Relaxed structures from a DFT study of Nb on La's site in La2O3 (P-3m1)

They can include metastable forms and reference structures, such as a clean host or a free molecule. Learned potentials proposed many of the starting structures, and made any amorphous part.

A periodic cell (La23NbO36, charge -2), relaxed in r2SCAN:
60
Lattice="7.8705 0 -6.1266 -3.9353 6.8161 -6.1266 3.9353 6.8161 6.1266" pbc="T T T"
O 5.959 5.732 -8.365
O 1.897 5.763 -8.378
O 3.971 8.782 -7.963
La 3.919 4.582 -7.702
La 1.887 7.998 -7.629
La 6.05 7.983 -7.639
O 5.418 3.502 -6.279
O 1.965 3.463 -6.186
O 6.031 10.236 -6.187
O -0.109 6.909 -6.083
O 3.972 6.594 -5.991
O 7.887 4.027 -5.156
La 4 2.319 -4.662
La 5.881 5.578 -4.678
La -1.967 5.748 -4.655
La 3.967 9.044 -4.698
La 7.92 9.091 -4.683
La 5.965 12.602 -4.681
La 2.001 5.673 -4.625
La -0.026 9.152 -4.641
O 5.923 7.927 -4.072
O 3.987 11.348 -4.07
O 6.238 1.362 -3.981
Nb 7.915 2.511 -4.007
O -0.019 4.571 -4.018
O 2.018 7.948 -4.012
O -2.226 8.123 -4.01
O 7.892 11.405 -4.027
O 3.928 4.576 -3.89
O 3.925 2.199 -2.278
O 9.691 5.739 -2.288
O 3.991 9.094 -2.266
O 7.873 9.076 -2.323
O -0.009 2.323 -2.182
O 1.959 5.677 -2.166
O 6.12 5.726 -2.241
O 0.125 9.074 -2.217
O 2.036 12.539 -2.228
La 5.958 7.945 -1.606
La 3.934 11.35 -1.586
La -0.038 11.405 -1.582
La 1.954 1.194 -1.49
La 7.928 4.373 -1.458
La 4.045 4.535 -1.529
La 0.002 4.56 -1.474
La 2.043 7.931 -1.54
La 9.843 7.966 -1.535
O -0.101 13.371 -0.227
O 2.493 3.426 -0.135
O 4.067 6.831 -0.134
O 2.042 10.248 -0.05
O 5.856 3.366 -0.026
O 0.052 6.871 -0.045
O 8.024 7.014 0.099
La 1.952 5.571 1.475
La 5.964 5.748 1.478
La 3.952 9.125 1.469
O 3.995 4.661 2.142
O 2.028 7.923 2.068
O 5.883 7.991 2.136

A periodic cell (La23NbO36, charge -2, atomic moments summing to 1 μB), relaxed in r2SCAN:
60
Lattice="7.8705 0 -6.1266 -3.9353 6.8161 -6.1266 3.9353 6.8161 6.1266" pbc="T T T"
O 1.905 5.799 -8.423
O 5.936 5.759 -8.379
O 3.975 8.959 -8.118
La 3.914 4.592 -7.679
La 1.952 7.991 -7.608
La 5.991 7.953 -7.569
O 5.44 3.478 -6.321
O 1.969 3.515 -6.196
O 5.982 10.214 -6.15
O 3.897 6.749 -6.129
O -0.076 6.893 -6.102
O 1.948 10.146 -6.143
O 7.922 3.973 -5.271
La 4.015 2.331 -4.693
La -1.998 5.733 -4.674
La 3.942 9.075 -4.665
La 5.993 12.574 -4.704
La 6.008 5.562 -4.594
La 1.997 5.671 -4.612
La 7.883 9.047 -4.639
La -0.008 9.129 -4.631
Nb 7.936 2.498 -4.068
O 3.981 11.373 -4.066
O 6.263 1.412 -4.037
O -0.018 4.567 -4.027
O 2.004 7.935 -3.969
O 5.865 7.897 -4.032
O -2.215 8.19 -3.983
O 7.884 11.366 -3.989
O 3.948 4.583 -3.924
O 3.999 2.178 -2.322
O 7.84 9.081 -2.285
O 2.046 12.537 -2.262
O 0.002 2.292 -2.194
O 1.945 5.657 -2.155
O 9.873 5.703 -2.179
O 0.052 9.043 -2.196
O 3.965 9.119 -2.235
O 5.986 5.683 -2.106
La 5.922 7.94 -1.591
La 9.819 7.979 -1.556
La 0.04 11.373 -1.56
La 3.956 11.379 -1.589
La 2.001 1.2 -1.517
La -0.033 4.546 -1.504
La 3.988 4.509 -1.524
La 7.944 4.511 -1.464
La 2.009 7.919 -1.516
O 2.503 3.281 -0.19
O 0.011 6.889 -0.08
O 3.998 6.884 -0.095
O 0.05 13.307 -0.1
O 8.041 6.963 0.048
O 2.012 10.264 -0.044
La 1.899 5.602 1.528
La 5.935 5.739 1.467
La 3.943 9.117 1.462
O 3.994 4.608 2.13
O 2.02 7.936 2.105
O 5.908 8.002 2.091

A periodic cell (La47NbO72, charge +2), relaxed in r2SCAN:
120
Lattice="-11.8058 -6.8161 0 0 -13.6322 0 -7.8705 0 12.2532" pbc="T T T"
O -5.917 -17.021 0.007
O -7.873 -13.637 0.017
O -5.848 -10.256 0.026
O -9.831 -10.201 0.037
O -3.924 -6.821 0.017
O -1.953 -3.346 0.018
O -11.822 -13.748 0.121
O -3.83 -13.564 0.051
O -7.996 -6.786 0.12
O -10.51 -17.426 0.336
La -3.898 -11.301 1.439
La -1.904 -1.119 1.442
La -5.902 -14.764 1.51
La -9.885 -14.728 1.518
La -11.81 -11.358 1.521
La -7.847 -11.369 1.519
La -9.864 -7.99 1.511
La -5.918 -7.967 1.517
La -2.012 -7.947 1.497
La -7.87 -4.606 1.513
La -3.936 -4.523 1.502
O -1.433 -12.18 1.707
Nb -11.605 -18.055 1.864
O -7.941 -15.946 2.065
O -5.856 -12.487 2.148
O -5.926 -5.67 2.147
O -3.9 -2.239 2.135
O -11.851 -16.159 2.224
O -9.83 -12.514 2.165
O -11.822 -9.109 2.21
O -7.875 -9.106 2.183
O -3.963 -9.079 2.199
O -1.979 -5.66 2.162
O -10.091 -5.587 2.23
O -3.815 -11.41 3.84
O -13.765 -7.802 3.839
O -11.767 -18.143 3.873
O -13.753 -14.765 3.944
O -9.885 -14.777 3.902
O -5.928 -14.79 3.929
O -7.911 -4.581 3.9
O -3.948 -4.519 3.936
O -11.799 -11.361 3.962
O -7.838 -11.377 3.97
O -5.91 -7.95 3.96
O -9.835 -7.921 3.973
La -7.903 -15.923 4.593
La -13.783 -12.482 4.598
La -9.827 -12.492 4.622
La -5.847 -12.497 4.577
La -11.828 -9.075 4.614
La -7.876 -9.091 4.615
La -3.93 -9.092 4.609
La -5.9 -5.678 4.616
La -3.893 -2.243 4.569
La -13.748 -19.281 4.735
La -11.823 -15.864 4.721
La -9.826 -5.69 4.732
O -13.787 -10.135 6.035
O -15.683 -20.399 6.088
O -13.735 -17.067 6.088
O -9.868 -17.046 6.072
O -11.815 -13.669 6.109
O -7.892 -13.685 6.104
O -9.844 -10.223 6.108
O -5.804 -10.244 6.122
O -7.884 -6.787 6.131
O -3.928 -6.823 6.116
O -11.854 -6.716 6.096
O -5.939 -3.458 6.12
La -9.825 -14.764 7.65
La -13.757 -14.725 7.638
La -15.76 -11.367 7.619
La -7.882 -11.381 7.621
La -11.786 -11.337 7.622
La -9.829 -7.954 7.637
La -5.925 -1.168 7.602
La -15.801 -18.169 7.713
La -5.899 -7.99 7.673
La -13.808 -7.929 7.666
La -7.848 -4.579 7.667
La -11.831 -4.533 7.699
O -15.698 -15.885 8.344
O -11.81 -15.897 8.302
O -13.773 -12.46 8.268
O -9.851 -12.496 8.271
O -5.924 -12.529 8.29
O -15.742 -9.109 8.268
O -11.832 -9.056 8.257
O -7.87 -9.102 8.274
O -9.857 -5.658 8.282
O -5.881 -5.744 8.338
O -7.878 -2.311 8.282
O -13.826 -5.637 8.36
O -7.916 -11.385 10.036
O -17.684 -7.993 10.014
O -9.838 -7.91 10.023
O -13.728 -14.719 10.106
O -9.838 -14.745 10.079
O -15.747 -11.368 10.095
O -11.796 -11.356 10.056
O -13.849 -7.908 10.122
O -7.853 -4.631 10.122
O -11.82 -4.535 10.132
O -15.854 -18.134 10.238
O -17.717 -14.87 10.219
La -15.636 -15.84 10.746
La -13.753 -12.438 10.731
La -15.777 -9.105 10.73
La -11.819 -9.055 10.725
La -9.853 -5.687 10.742
La -7.852 -2.301 10.733
La -17.828 -19.404 10.782
La -11.762 -15.887 10.752
La -17.685 -12.545 10.765
La -9.845 -12.484 10.766
La -7.98 -9.143 10.777
La -13.816 -5.648 10.783
O -10.032 -9.962 12.129
O -19.555 -7.112 12.136

A periodic cell (La47NbO72), relaxed in r2SCAN:
120
Lattice="-11.8058 -6.8161 0 0 -13.6322 0 -7.8705 0 12.2532" pbc="T T T"
O -5.905 -10.217 0.026
O -5.873 -3.398 0.016
O -11.786 -13.788 0.053
O -3.87 -13.543 0.071
O -7.907 -6.742 0.074
O -11.79 -19.985 0.411
La -9.867 -14.914 1.5
La -5.881 -14.747 1.512
La -11.796 -11.409 1.507
La -7.894 -11.381 1.515
La -3.968 -11.304 1.502
La -1.892 -8.104 1.505
La -9.841 -7.898 1.544
La -5.905 -7.943 1.514
La -3.887 -4.553 1.502
La -7.805 -4.495 1.495
La -1.938 -1.073 1.545
Nb -11.786 -18.62 1.864
O -11.782 -16.36 2.06
O -9.843 -12.565 2.15
O -1.875 -12.276 2.141
O -11.795 -9.116 2.095
O -1.947 -5.755 2.139
O -9.894 -5.472 2.136
O -3.897 -2.256 2.139
O -7.829 -15.881 2.201
O -5.909 -12.479 2.18
O -7.885 -9.089 2.151
O -3.941 -9.056 2.206
O -5.858 -5.677 2.168
O -13.7 -14.817 3.926
O -9.862 -14.812 3.925
O -11.803 -11.345 3.94
O -9.781 -7.95 3.923
O -13.808 -7.935 3.923
O -3.903 -4.541 3.939
O -11.778 -18.153 3.988
O -5.886 -14.755 3.959
O -7.883 -11.383 3.963
O -3.906 -11.365 3.975
O -5.903 -7.954 3.963
O -7.856 -4.559 3.955
La -13.72 -19.315 4.645
La -11.777 -15.952 4.629
La -7.854 -15.916 4.624
La -13.764 -12.528 4.586
La -9.852 -12.524 4.595
La -5.88 -12.488 4.618
La -7.855 -9.11 4.615
La -3.914 -9.076 4.624
La -11.797 -9.041 4.578
La -9.836 -5.693 4.638
La -5.88 -5.681 4.606
La -3.935 -2.275 4.612
O -13.696 -17.047 6.132
O -15.692 -13.632 6.058
O -11.776 -13.61 6.132
O -13.793 -10.178 6.122
O -9.845 -10.205 6.11
O -5.889 -10.233 6.109
O -11.786 -6.819 6.066
O -7.873 -6.814 6.139
O -9.814 -3.429 6.127
O -5.906 -3.406 6.112
O -7.879 -13.674 6.166
O -15.728 -6.821 6.152
La -15.711 -18.179 7.628
La -13.714 -14.751 7.64
La -7.861 -11.355 7.648
La -15.736 -11.337 7.626
La -11.802 -11.339 7.609
La -13.799 -7.953 7.645
La -9.818 -7.967 7.636
La -5.895 -7.966 7.629
La -7.859 -4.577 7.628
La -9.789 -14.722 7.693
La -11.771 -4.514 7.652
La -5.918 -1.105 7.688
O -15.696 -15.884 8.245
O -11.725 -15.871 8.333
O -13.785 -12.481 8.268
O -9.834 -12.466 8.32
O -5.884 -12.477 8.311
O -15.794 -9.071 8.332
O -11.817 -9.061 8.272
O -7.852 -9.103 8.29
O -13.723 -5.677 8.274
O -9.834 -5.684 8.293
O -5.873 -5.684 8.272
O -7.857 -2.311 8.349
O -15.687 -18.179 10.031
O -17.709 -14.764 10.038
O -11.83 -11.355 10.032
O -13.677 -14.731 10.082
O -15.738 -11.34 10.081
O -7.853 -11.348 10.083
O -9.799 -7.951 10.05
O -13.848 -7.925 10.087
O -7.853 -4.609 10.102
O -11.778 -4.516 10.089
O -9.743 -14.697 10.218
O -17.774 -7.888 10.216
La -15.699 -15.88 10.718
La -17.659 -12.537 10.74
La -13.768 -12.47 10.729
La -11.816 -9.06 10.726
La -13.741 -5.667 10.733
La -9.857 -5.723 10.749
La -17.661 -19.19 10.8
La -11.744 -15.881 10.776
La -9.86 -12.364 10.802
La -15.776 -9.074 10.775
La -7.852 -9.106 10.789
La -7.857 -2.393 10.754
O -17.384 -16.909 12.104
O -10.122 -10.088 12.11
O -15.712 -13.625 12.207
O -17.708 -10.255 12.239
O -11.814 -6.808 12.186
O -9.809 -3.436 12.234

A periodic cell (La47NbO72, charge -2), relaxed in r2SCAN:
120
Lattice="-11.8058 -6.8161 0 0 -13.6322 0 -7.8705 0 12.2532" pbc="T T T"
O -9.857 -10.223 0.005
O -5.938 -10.233 0.01
O -3.938 -6.843 0.012
O -3.824 -13.573 0.113
O -7.986 -6.739 0.084
O -11.803 -16.414 1.032
La -9.84 -14.889 1.516
La -5.87 -14.757 1.519
La -11.804 -11.376 1.501
La -7.895 -11.358 1.501
La -3.901 -11.329 1.522
La -1.975 -8.07 1.511
La -9.91 -7.878 1.517
La -5.932 -7.942 1.517
La -3.914 -4.562 1.501
La -7.908 -4.507 1.512
La -1.911 -1.06 1.521
O -9.843 -12.555 2.129
O -1.959 -5.735 2.137
Nb -11.808 -17.939 2.172
O -7.833 -15.85 2.21
O -5.934 -12.502 2.161
O -1.684 -12.3 2.19
O -11.813 -9.094 2.203
O -7.918 -9.073 2.151
O -3.973 -9.039 2.216
O -5.883 -5.686 2.157
O -10.128 -5.488 2.174
O -3.9 -2.272 2.154
O -13.667 -14.763 3.928
O -9.944 -14.758 3.93
O -11.808 -11.363 3.94
O -7.909 -11.355 3.939
O -9.844 -7.915 3.939
O -3.907 -4.549 3.939
O -5.893 -14.78 3.967
O -4.019 -11.368 3.967
O -5.92 -7.968 3.956
O -13.782 -7.911 3.951
O -7.792 -4.548 3.951
O -11.804 -18.457 4.343
La -7.919 -15.91 4.609
La -13.751 -12.529 4.593
La -9.869 -12.524 4.595
La -5.956 -12.503 4.609
La -11.81 -9.075 4.633
La -7.887 -9.086 4.605
La -3.895 -9.085 4.609
La -5.866 -5.698 4.608
La -3.927 -2.281 4.603
La -13.873 -19.284 4.662
La -11.806 -16.074 4.71
La -9.734 -5.658 4.654
O -13.856 -17.055 6.123
O -7.915 -13.651 6.081
O -3.973 -13.643 6.146
O -13.785 -10.202 6.115
O -9.86 -10.204 6.124
O -5.937 -10.232 6.133
O -7.84 -6.83 6.112
O -3.897 -6.842 6.056
O -9.738 -3.439 6.13
O -5.88 -3.434 6.136
O -11.802 -13.545 6.198
O -11.806 -7.014 6.297
La -15.761 -18.187 7.631
La -13.748 -14.784 7.627
La -9.845 -14.763 7.639
La -15.755 -11.365 7.628
La -11.814 -11.409 7.646
La -13.766 -7.981 7.645
La -5.932 -7.991 7.643
La -11.789 -4.629 7.618
La -7.851 -4.552 7.644
La -5.894 -1.131 7.644
La -7.884 -11.357 7.662
La -9.876 -8.002 7.664
O -11.794 -15.976 8.249
O -15.733 -15.893 8.269
O -13.827 -12.518 8.285
O -9.816 -12.497 8.326
O -5.938 -12.493 8.304
O -15.762 -9.119 8.303
O -11.836 -9.143 8.341
O -7.876 -9.115 8.294
O -13.758 -5.693 8.262
O -9.822 -5.71 8.286
O -5.886 -5.718 8.288
O -7.863 -2.267 8.28
O -15.712 -18.232 10.001
O -11.853 -11.452 10.038
O -17.742 -14.798 10.093
O -13.678 -14.76 10.078
O -9.883 -14.77 10.052
O -15.762 -11.368 10.094
O -7.876 -11.356 10.145
O -9.826 -7.984 10.112
O -17.686 -7.93 10.071
O -13.86 -7.927 10.11
O -11.792 -4.587 10.067
O -7.86 -4.587 10.063
La -11.771 -15.957 10.726
La -15.706 -15.923 10.727
La -13.799 -12.503 10.739
La -13.774 -5.675 10.732
La -7.876 -2.267 10.738
La -17.708 -19.28 10.807
La -17.721 -12.543 10.755
La -9.845 -12.485 10.817
La -15.788 -9.105 10.752
La -11.855 -9.129 10.754
La -7.877 -9.113 10.842
La -9.812 -5.726 10.755
O -17.207 -17.032 12.144
O -15.724 -13.667 12.222
O -10.337 -10.222 12.167
O -7.873 -6.772 12.236
O -13.749 -3.427 12.234
O -9.83 -3.43 12.234
O -7.905 -0.324 12.157

A periodic cell (La47NbO72, charge -1, atomic moments summing to 0.7 μB), relaxed in r2SCAN:
120
Lattice="-11.8058 -6.8161 0 0 -13.6322 0 -7.8705 0 12.2532" pbc="T T T"
O -5.888 -17.03 -0.001
O -3.935 -13.601 0.005
O -5.895 -10.218 0.005
O -7.856 -6.79 0.001
O -11.796 -20.366 0.117
La -9.805 -14.824 1.495
La -5.868 -14.738 1.503
La -11.799 -11.445 1.501
La -7.851 -11.38 1.487
La -3.943 -11.306 1.469
La -9.865 -8.025 1.521
La -1.966 -8.004 1.503
La -5.919 -7.939 1.5
La -3.934 -4.553 1.49
La -7.841 -4.494 1.466
La -1.925 -1.2 1.529
Nb -11.793 -18.985 1.816
O -1.908 -12.442 2.057
O -9.874 -5.64 2.057
O -7.808 -15.896 2.201
O -11.79 -15.689 2.153
O -9.813 -12.523 2.15
O -5.879 -12.473 2.169
O -11.8 -9.215 2.162
O -7.858 -9.108 2.154
O -3.968 -9.074 2.206
O -5.895 -5.672 2.161
O -1.981 -5.703 2.159
O -3.931 -2.284 2.161
O -11.789 -18.152 3.764
O -7.853 -11.378 3.941
O -3.875 -11.373 3.932
O -9.784 -7.992 3.948
O -7.902 -4.569 3.922
O -3.939 -4.547 3.949
O -13.792 -14.776 3.994
O -9.783 -14.775 3.977
O -5.886 -14.746 3.962
O -11.799 -11.381 3.973
O -13.817 -7.977 3.957
O -5.906 -7.947 3.958
La -11.782 -15.91 4.51
La -13.716 -19.328 4.604
La -7.847 -15.924 4.617
La -13.781 -12.499 4.606
La -9.819 -12.503 4.603
La -5.869 -12.483 4.607
La -11.801 -9.063 4.584
La -7.85 -9.114 4.613
La -3.935 -9.095 4.624
La -9.863 -5.709 4.598
La -5.915 -5.684 4.6
La -3.947 -2.282 4.62
O -11.791 -6.753 6.038
O -15.733 -20.423 6.142
O -13.689 -17.099 6.094
O -11.77 -13.615 6.137
O -13.793 -10.205 6.118
O -9.812 -10.223 6.117
O -5.888 -10.24 6.093
O -7.879 -6.812 6.123
O -3.947 -6.794 6.108
O -9.855 -3.472 6.088
O -5.93 -3.416 6.096
O -7.847 -13.619 6.159
La -15.716 -18.19 7.628
La -13.73 -14.752 7.591
La -9.828 -14.713 7.638
La -15.746 -11.348 7.619
La -11.792 -11.346 7.608
La -13.796 -7.952 7.618
La -9.798 -7.95 7.628
La -5.892 -7.939 7.632
La -11.784 -4.508 7.626
La -7.875 -4.537 7.614
La -7.858 -11.347 7.653
La -5.922 -1.084 7.656
O -15.709 -15.892 8.222
O -13.78 -12.486 8.245
O -11.799 -9.056 8.232
O -11.761 -15.872 8.294
O -9.823 -12.465 8.312
O -5.894 -12.465 8.322
O -15.78 -9.07 8.281
O -7.847 -9.081 8.3
O -13.734 -5.686 8.268
O -9.829 -5.677 8.282
O -5.905 -5.666 8.277
O -7.878 -2.258 8.29
O -15.702 -18.184 10.033
O -13.713 -14.735 10.031
O -11.816 -11.356 10.026
O -13.823 -7.938 10.044
O -9.8 -7.93 10.044
O -17.707 -14.743 10.052
O -9.806 -14.706 10.128
O -15.74 -11.338 10.06
O -7.86 -11.317 10.095
O -17.733 -7.901 10.127
O -11.789 -4.509 10.072
O -7.866 -4.515 10.057
La -15.713 -15.89 10.695
La -11.776 -15.87 10.735
La -17.712 -12.491 10.724
La -13.765 -12.48 10.709
La -15.762 -9.062 10.732
La -11.801 -9.066 10.702
La -13.749 -5.674 10.722
La -9.829 -5.679 10.728
La -7.87 -2.274 10.731
La -17.697 -19.221 10.818
La -9.828 -12.404 10.809
La -7.861 -9.081 10.809
O -17.373 -16.9 12.115
O -10.125 -10.059 12.108
O -15.677 -13.599 12.223
O -17.707 -10.219 12.238
O -11.836 -6.784 12.203
O -7.868 -6.773 12.167
O -9.825 -3.393 12.245

A periodic cell (La47NbO72, charge +1, atomic moments summing to 0.7 μB), relaxed in r2SCAN:
120
Lattice="-11.8058 -6.8161 0 0 -13.6322 0 -7.8705 0 12.2532" pbc="T T T"
O -9.84 -10.236 0.005
O -5.896 -10.231 0.03
O -5.894 -3.411 0.02
O -1.942 -3.419 -0.001
O -11.794 -13.786 0.055
O -3.857 -13.555 0.099
O -7.934 -6.75 0.1
O -11.797 -19.903 0.356
La -9.85 -14.885 1.481
La -5.894 -14.755 1.515
La -11.799 -11.384 1.508
La -7.894 -11.384 1.516
La -3.957 -11.32 1.505
La -1.928 -8.073 1.482
La -5.901 -7.95 1.516
La -9.809 -7.918 1.517
La -3.899 -4.56 1.502
La -7.829 -4.506 1.496
La -1.981 -1.096 1.517
Nb -11.794 -18.497 1.823
O -11.791 -16.427 2.004
O -9.851 -12.56 2.147
O -11.799 -9.055 2.088
O -1.947 -5.747 2.136
O -3.902 -2.261 2.147
O -7.841 -15.887 2.2
O -5.912 -12.486 2.179
O -1.813 -12.315 2.18
O -7.892 -9.09 2.159
O -3.943 -9.068 2.205
O -5.87 -5.68 2.165
O -9.97 -5.504 2.175
O -11.789 -18.236 3.947
O -13.686 -14.834 3.894
O -9.894 -14.831 3.895
O -11.807 -11.344 3.93
O -13.775 -7.904 3.902
O -9.823 -7.913 3.903
O -7.862 -4.564 3.945
O -3.902 -4.544 3.938
O -5.887 -14.764 3.959
O -7.895 -11.382 3.965
O -3.915 -11.377 3.965
O -5.911 -7.961 3.961
La -11.787 -15.986 4.628
La -7.861 -15.913 4.619
La -13.764 -12.542 4.58
La -9.861 -12.541 4.588
La -5.897 -12.492 4.616
La -11.801 -9.064 4.595
La -7.874 -9.103 4.613
La -3.921 -9.08 4.618
La -5.878 -5.683 4.602
La -3.924 -2.274 4.611
La -13.77 -19.31 4.699
La -9.803 -5.682 4.69
O -15.684 -13.649 6.047
O -13.689 -17.059 6.107
O -7.903 -13.693 6.139
O -11.787 -13.644 6.121
O -13.789 -10.172 6.112
O -9.863 -10.19 6.1
O -5.898 -10.231 6.108
O -15.716 -6.821 6.137
O -11.793 -6.82 6.095
O -7.886 -6.808 6.122
O -9.844 -3.441 6.102
O -5.906 -3.412 6.113
La -15.731 -18.183 7.642
La -13.723 -14.755 7.645
La -7.87 -11.356 7.634
La -15.74 -11.345 7.623
La -11.81 -11.345 7.615
La -9.835 -7.971 7.648
La -5.897 -7.978 7.627
La -7.85 -4.582 7.641
La -9.805 -14.729 7.689
La -13.798 -7.957 7.659
La -11.779 -4.531 7.674
La -5.926 -1.119 7.678
O -15.7 -15.895 8.252
O -11.74 -15.886 8.342
O -13.79 -12.488 8.27
O -9.842 -12.472 8.304
O -5.899 -12.49 8.295
O -15.795 -9.079 8.331
O -11.825 -9.074 8.288
O -7.861 -9.098 8.282
O -13.739 -5.678 8.284
O -9.83 -5.686 8.302
O -5.875 -5.696 8.274
O -7.869 -2.317 8.34
O -15.702 -18.191 10.038
O -17.711 -14.778 10.046
O -11.838 -11.369 10.037
O -13.692 -14.737 10.098
O -15.744 -11.351 10.088
O -7.862 -11.338 10.061
O -9.812 -7.961 10.067
O -13.847 -7.929 10.107
O -7.851 -4.61 10.111
O -11.785 -4.534 10.111
O -9.756 -14.707 10.215
O -17.778 -7.9 10.207
La -15.708 -15.897 10.725
La -17.664 -12.549 10.74
La -13.774 -12.474 10.73
La -11.825 -9.081 10.738
La -13.757 -5.668 10.743
La -7.865 -2.389 10.746
La -17.69 -19.202 10.792
La -11.757 -15.891 10.774
La -9.852 -12.375 10.793
La -15.783 -9.086 10.765
La -7.858 -9.107 10.779
La -9.852 -5.731 10.757
O -17.411 -16.955 12.129
O -10.11 -10.138 12.134
O -15.75 -13.651 12.236
O -11.79 -6.837 12.228

A periodic cell (La47NbO72, charge +3, atomic moments summing to 0.9 μB), relaxed in r2SCAN:
120
Lattice="-11.8058 -6.8161 0 0 -13.6322 0 -7.8705 0 12.2532" pbc="T T T"
O -5.919 -17.032 0.003
O -7.878 -13.642 0.016
O -3.839 -13.57 0.049
O -5.834 -10.267 0.021
O -9.818 -10.21 0.033
O -3.911 -6.83 0.02
O -1.947 -3.345 0.018
O -11.827 -13.751 0.108
O -7.987 -6.798 0.103
O -10.474 -17.406 0.326
La -3.922 -11.327 1.444
La -1.914 -1.132 1.436
La -5.908 -14.771 1.503
La -9.883 -14.732 1.509
O -1.394 -12.144 1.516
La -11.807 -11.358 1.52
La -7.852 -11.38 1.52
La -9.842 -8.006 1.511
La -5.91 -7.971 1.518
La -2.011 -7.927 1.505
La -7.871 -4.609 1.507
La -3.937 -4.523 1.504
Nb -11.584 -18.047 1.836
O -7.941 -15.95 2.064
O -5.923 -5.676 2.141
O -3.899 -2.24 2.13
O -11.858 -16.156 2.196
O -9.833 -12.518 2.167
O -5.862 -12.492 2.154
O -11.818 -9.107 2.198
O -7.863 -9.117 2.181
O -3.953 -9.095 2.186
O -1.976 -5.659 2.165
O -10.087 -5.602 2.201
O -11.797 -18.169 3.83
O -3.803 -11.431 3.831
O -13.764 -7.779 3.819
O -13.752 -14.761 3.937
O -9.887 -14.791 3.898
O -5.927 -14.795 3.927
O -7.916 -4.589 3.892
O -3.948 -4.519 3.942
O -11.795 -11.36 3.967
O -7.843 -11.386 3.98
O -5.901 -7.957 3.961
O -9.829 -7.932 3.959
La -7.902 -15.932 4.581
La -13.779 -12.482 4.602
La -9.832 -12.509 4.615
La -5.846 -12.504 4.582
La -11.832 -9.069 4.601
La -7.871 -9.097 4.613
La -3.922 -9.109 4.601
La -5.904 -5.681 4.606
La -3.889 -2.239 4.56
La -11.827 -15.881 4.705
La -9.834 -5.698 4.71
La -13.759 -19.287 4.784
O -13.782 -10.113 6.034
O -15.676 -20.411 6.087
O -13.726 -17.068 6.082
O -9.88 -17.074 6.068
O -11.809 -13.687 6.106
O -7.886 -13.7 6.11
O -5.79 -10.255 6.113
O -9.848 -10.212 6.123
O -7.896 -6.789 6.128
O -3.93 -6.827 6.116
O -11.844 -6.731 6.093
O -5.949 -3.456 6.124
La -9.827 -14.77 7.646
La -13.752 -14.726 7.633
La -15.762 -11.371 7.619
La -7.879 -11.387 7.619
La -11.781 -11.338 7.616
La -9.821 -7.966 7.633
La -5.927 -1.171 7.604
La -15.798 -18.167 7.712
La -5.879 -7.989 7.66
La -13.81 -7.942 7.664
La -7.85 -4.593 7.655
La -11.814 -4.539 7.706
O -15.691 -15.889 8.342
O -11.808 -15.906 8.306
O -13.77 -12.456 8.259
O -9.848 -12.501 8.264
O -5.918 -12.53 8.291
O -15.743 -9.109 8.277
O -11.831 -9.057 8.273
O -7.853 -9.105 8.27
O -9.85 -5.68 8.3
O -5.883 -5.743 8.334
O -7.88 -2.323 8.286
O -13.817 -5.649 8.351
O -7.91 -11.39 10.038
O -17.694 -7.995 10.02
O -9.83 -7.942 10.035
O -9.84 -14.751 10.076
O -13.726 -14.72 10.1
O -15.746 -11.371 10.09
O -11.788 -11.356 10.05
O -13.83 -7.924 10.13
O -7.854 -4.626 10.129
O -11.814 -4.546 10.137
O -15.841 -18.14 10.226
O -17.704 -14.868 10.203
La -11.769 -15.893 10.75
La -15.628 -15.843 10.746
La -13.75 -12.445 10.726
La -15.779 -9.111 10.737
La -11.835 -9.059 10.713
La -7.863 -2.318 10.722
La -17.802 -19.398 10.766
La -17.679 -12.547 10.763
La -9.846 -12.498 10.756
La -7.938 -9.137 10.75
La -9.852 -5.703 10.751
La -13.809 -5.649 10.779
O -10.043 -9.977 12.1
O -19.554 -7.134 12.117

A periodic cell (La23NbO36, charge +2), relaxed in r2SCAN:
60
Lattice="7.8705 0 -6.1266 -3.9353 6.8161 -6.1266 3.9353 6.8161 6.1266" pbc="T T T"
O 5.916 5.698 -8.386
O 3.937 9.023 -8.382
O 1.881 5.738 -8.312
La 3.909 4.546 -7.685
La 5.879 7.879 -7.527
La 1.932 7.965 -7.543
O 5.603 3.471 -6.313
O 3.981 6.788 -6.156
O 2.041 10.163 -6.156
O 2.034 3.422 -6.123
O 7.829 6.666 -6.091
O 5.783 10.188 -6.148
O -0.055 6.919 -6.037
O 7.874 0.806 -5.837
La 3.926 2.318 -4.675
La 5.909 5.593 -4.661
La -1.925 5.674 -4.636
La 1.976 5.654 -4.593
La -0.013 9.067 -4.606
La 7.879 9.059 -4.644
La 5.799 12.523 -4.558
La 3.935 9.064 -4.548
O 7.898 3.918 -4.403
Nb 7.879 2.022 -4.288
O 7.823 11.432 -4.13
O -0.026 4.547 -4.014
O 5.902 7.892 -3.996
O 6.126 1.283 -3.926
O 3.949 4.564 -3.944
O 1.976 7.938 -3.928
O -2.179 8.082 -3.903
O 3.893 11.36 -3.888
O 4.004 2.228 -2.262
O -0.025 2.301 -2.252
O 6.087 5.615 -2.257
O 7.849 9.077 -2.278
O 1.944 5.643 -2.169
O 9.813 5.636 -2.173
O -0.033 9.002 -2.114
O 3.962 9.046 -2.098
O 1.877 12.545 -2.012
La 5.95 7.9 -1.564
La 1.987 1.263 -1.493
La -0.029 4.522 -1.498
La 3.982 4.515 -1.521
La 1.977 7.886 -1.5
La 9.829 8.02 -1.542
La -0.021 11.229 -1.506
La 3.89 11.345 -1.469
La 7.91 4.474 -1.394
O 2.342 3.409 -0.105
O 3.94 6.657 0.047
O 1.95 10.215 -0.015
O 7.956 6.804 0.068
La 2.028 5.601 1.476
La 3.934 9.072 1.478
La 5.862 5.715 1.593
O 1.961 7.888 2.101
O 5.906 7.965 2.149
O 3.961 4.491 2.258
